Relaxed structures: MgTiO3

Films of MgTiO3 with (001) faces were cut to different thicknesses. Each has the bulk's composition, and bare surfaces. Indices refer to the conventional cell of the ordered crystal (C2/m). The in-plane lattice was held at the bulk's, and all atoms relaxed.

MgTiO3 (C2/m), relaxed in PBE (VASP):
{"group": "C2/m", "cell": {"a": 12.599, "b": 3.054, "c": 6.144, "beta": 105.4}, "sites": [["Mg", "4i", 0.0963, 0, 0.7939], ["O", "4i", 0.003, 0.5, 0.2549], ["O", "4i", 0.1682, 0, 0.1249], ["O", "4i", 0.1729, 0, 0.5503], ["Ti", "4i", 0.1517, 0.5, 0.3149]]}

The (001) surface of MgTiO3 (C2/m), 5.9 Å film, relaxed in PBE (VASP):
10
Lattice="3.0537 0 0 -1.5269 6.2993 0 0 0 17.4436" pbc="T T F"
O 0 2.178 6.526
O 0 6.004 7.038
Mg 1.527 4.873 7.221
Ti 1.527 1.574 7.461
O 1.527 3.425 8.508
O 0 1.244 8.935
Ti 0 3.094 9.982
Mg 1.527 6.095 10.222
O 0 4.964 10.406
O 1.527 2.491 10.918

The (001) surface of MgTiO3 (C2/m), 11.8 Å film, relaxed in PBE (VASP):
20
Lattice="3.0537 0 0 -1.5269 6.2993 0 0 0 23.3669" pbc="T T F"
O 0 2.115 6.407
O 0 6.102 7.085
Ti 1.527 1.619 7.299
Mg 1.527 5.232 7.839
O 1.527 3.367 8.419
O 0 1.314 9.026
Ti 0 3.117 9.744
O 0 5.097 9.807
Mg 1.527 6.188 10.455
O 1.527 2.86 10.979
O 0 0.177 12.388
Mg 1.527 3.149 12.912
O 0 4.239 13.56
Ti 0 6.22 13.622
O 1.527 1.723 14.341
O 1.527 5.97 14.948
Mg 1.527 4.104 15.528
Ti 0 1.418 16.068
O 0 3.234 16.282
O 1.527 0.922 16.96

The (001) surface of MgTiO3 (C2/m), 17.8 Å film, relaxed in PBE (VASP):
30
Lattice="3.0537 0 0 -1.5269 6.2993 0 0 0 29.2902" pbc="T T F"
O 0 2.111 6.414
O 0 6.095 7.088
Ti 1.527 1.614 7.308
Mg 1.527 5.224 7.828
O 1.527 3.367 8.426
O 0 1.303 9.014
Ti 0 3.108 9.755
O 0 5.088 9.852
Mg 1.527 6.2 10.461
O 1.527 2.793 10.967
O 0 0.255 12.414
Mg 1.527 3.125 12.904
O 0 4.293 13.2
Ti 0 6.064 13.553
O 1.527 1.754 14.341
O 1.527 5.951 14.949
Ti 0 1.641 15.737
O 0 3.412 16.09
Mg 1.527 4.58 16.386
O 1.527 1.151 16.876
O 1.527 4.912 18.323
Mg 1.527 1.505 18.829
O 0 2.617 19.438
Ti 0 4.597 19.536
O 1.527 0.102 20.276
O 1.527 4.338 20.864
Mg 1.527 2.481 21.462
Ti 1.527 6.091 21.982
O 0 1.61 22.202
O 0 5.594 22.876
